Monoclinic HgMg4ZnS4Se2 from first principles

HgMg4ZnS4Se2 was built from HgZn5S4Se2 (Cm; itself made from ZnS by substitution) by replacing 80% of the Zn by Mg in an ordered pattern.

r2SCAN: meta-GGA DFT (our DFT code), gave the structure
PBE: plane-wave DFT (our DFT code), relaxed for itself
PET-OMAD-S: machine-learned potential, relaxed for itself

Computing times, on virtual CPUs of a shared Intel Xeon (Granite Rapids) server
Method | k-points | One run
r2SCAN (our DFT code) | 7×4×7 | 2.3 min on 4 CPUs
r2SCAN (VASP) | 7×4×7 | not given
PBE (our DFT code) | 7×4×7 | 3.8 min on 2 CPUs
r2SCAN+D4 (our DFT code) | 7×4×7 | 6.1 min on 1 CPU
PET-OMAD-S | n/a | under 1 s on 1 CPU
One run is the wall time to compute the 12-atom cell from scratch, at fixed geometry with those k-points, plus any analysis of its bands, orbitals and charges, which differs between methods.

Spin-orbit coupling is left out of the properties listed below, though the crystal holds Hg. The formation energy's elemental references include the S8 molecule.

The crystal is monoclinic (Cm). Its primitive cell in POSCAR format:
HgMg4ZnS4Se2
1.0
-4.0663 0 0
0 -0.0114 6.6043
2.0332 10.6252 0.0396
S Mg Zn Se Hg
4 4 1 2 1
Direct
0.44 0.3829 0.8801
0.8893 0.8638 0.7786
0.2278 0.8715 0.4557
0.1112 0.396 0.2224
0.437 0.0072 0.8739
0.7804 0.9835 0.5609
0.2218 0.5021 0.4436
0.5523 0.4835 0.1047
0.8919 0.5058 0.7838
0.783 0.3735 0.5659
0.5494 0.8719 0.0988
0.1158 0.0084 0.2317

Property | Method and value
Band gap (eV) | r2SCAN gives 2.02, PBE gives 1.49
Formation energy (eV/atom) | r2SCAN gives −1.247, PBE gives −1.060, PET-OMAD-S gives −1.049
Volume per atom (Å³) | r2SCAN gives 23.78, PBE gives 24.36, PET-OMAD-S gives 23.48
Bulk modulus (GPa) | PET-OMAD-S gives 55

In r2SCAN the gap is direct; the valence edge is mainly Se p.

At 0 K, PET-OMAD-S finds no imaginary vibration in a supercell of 48 atoms. Its r2SCAN energy of mixing from HgZn5S4Se2 and HgMg5S4Se2 in the Cm structure is +12 meV/atom.